Relaxed structures: SnSi7

In SnSi7, every Sn atom was replaced by C, Ge or Pb. Each began in the structure of SnSi7, and the atoms and the lattice relaxed within its symmetry.

CSi7 (Pm), relaxed in PBE (VASP):
{"group": "Pm", "cell": {"a": 7.382, "b": 3.664, "c": 10.948, "beta": 109.53}, "sites": [["C", "1a", 0.4236, 0, 0.3876], ["C", "1b", 0.3223, 0.5, 0.6071], ["Si", "1a", 0.1619, 0, 0.2631], ["Si", "1a", 0.1908, 0, 0.8498], ["Si", "1a", 0.3677, 0, 0.7073], ["Si", "1a", 0.5988, 0, 0.2862], ["Si", "1a", 0.6695, 0, 0.8763], ["Si", "1a", 0.8623, 0, 0.7489], ["Si", "1a", 0.9458, 0, 0.3824], ["Si", "1b", 0.0456, 0.5, 0.5163], ["Si", "1b", 0.0793, 0.5, 0.1242], ["Si", "1b", 0.2589, 0.5, 0.9861], ["Si", "1b", 0.4673, 0.5, 0.4872], ["Si", "1b", 0.5571, 0.5, 0.1482], ["Si", "1b", 0.7471, 0.5, 0.0155], ["Si", "1b", 0.8019, 0.5, 0.6137]]}

GeSi7 (Pm), relaxed in PBE (VASP):
{"group": "Pm", "cell": {"a": 7.777, "b": 3.889, "c": 11.665, "beta": 109.47}, "sites": [["Ge", "1a", 0.4387, 0, 0.374], ["Ge", "1b", 0.3113, 0.5, 0.6263], ["Si", "1a", 0.1205, 0, 0.2487], ["Si", "1a", 0.1871, 0, 0.8775], ["Si", "1a", 0.3762, 0, 0.7551], ["Si", "1a", 0.6269, 0, 0.2458], ["Si", "1a", 0.6891, 0, 0.8748], ["Si", "1a", 0.8766, 0, 0.7503], ["Si", "1a", 0.9352, 0, 0.3737], ["Si", "1b", 0.061, 0.5, 0.1252], ["Si", "1b", 0.2493, 0.5, 0.0014], ["Si", "1b", 0.5051, 0.5, 0.5025], ["Si", "1b", 0.5629, 0.5, 0.1225], ["Si", "1b", 0.7507, 0.5, 0.9986], ["Si", "1b", 0.8148, 0.5, 0.6261], ["Si", "1b", 0.9947, 0.5, 0.4975]]}

PbSi7 (Pm), relaxed in PBE (VASP):
{"group": "Pm", "cell": {"a": 7.991, "b": 3.976, "c": 11.992, "beta": 109.31}, "sites": [["Pb", "1a", 0.4414, 0, 0.3674], ["Pb", "1b", 0.3033, 0.5, 0.6303], ["Si", "1a", 0.0989, 0, 0.243], ["Si", "1a", 0.187, 0, 0.8897], ["Si", "1a", 0.3845, 0, 0.7802], ["Si", "1a", 0.6329, 0, 0.2261], ["Si", "1a", 0.6976, 0, 0.8745], ["Si", "1a", 0.8873, 0, 0.7531], ["Si", "1a", 0.9209, 0, 0.3661], ["Si", "1b", 0.0529, 0.5, 0.1251], ["Si", "1b", 0.2468, 0.5, 0.0084], ["Si", "1b", 0.5305, 0.5, 0.5163], ["Si", "1b", 0.5634, 0.5, 0.1099], ["Si", "1b", 0.7545, 0.5, 0.9925], ["Si", "1b", 0.8286, 0.5, 0.6321], ["Si", "1b", 0.9694, 0.5, 0.4853]]}

GeSi7 (Pm), held on the lattice of SnSi7, relaxed in PBE (VASP):
{"group": "Pm", "cell": {"a": 7.935, "b": 3.963, "c": 11.899, "beta": 109.4}, "sites": [["Ge", "1a", 0.4386, 0, 0.3739], ["Ge", "1b", 0.3115, 0.5, 0.6265], ["Si", "1a", 0.1203, 0, 0.2486], ["Si", "1a", 0.1871, 0, 0.8774], ["Si", "1a", 0.3765, 0, 0.7553], ["Si", "1a", 0.6271, 0, 0.2459], ["Si", "1a", 0.689, 0, 0.875], ["Si", "1a", 0.8766, 0, 0.7503], ["Si", "1a", 0.935, 0, 0.3735], ["Si", "1b", 0.0608, 0.5, 0.125], ["Si", "1b", 0.2495, 0.5, 0.0014], ["Si", "1b", 0.5053, 0.5, 0.5025], ["Si", "1b", 0.5629, 0.5, 0.1225], ["Si", "1b", 0.7507, 0.5, 0.9987], ["Si", "1b", 0.8145, 0.5, 0.626], ["Si", "1b", 0.9947, 0.5, 0.4975]]}
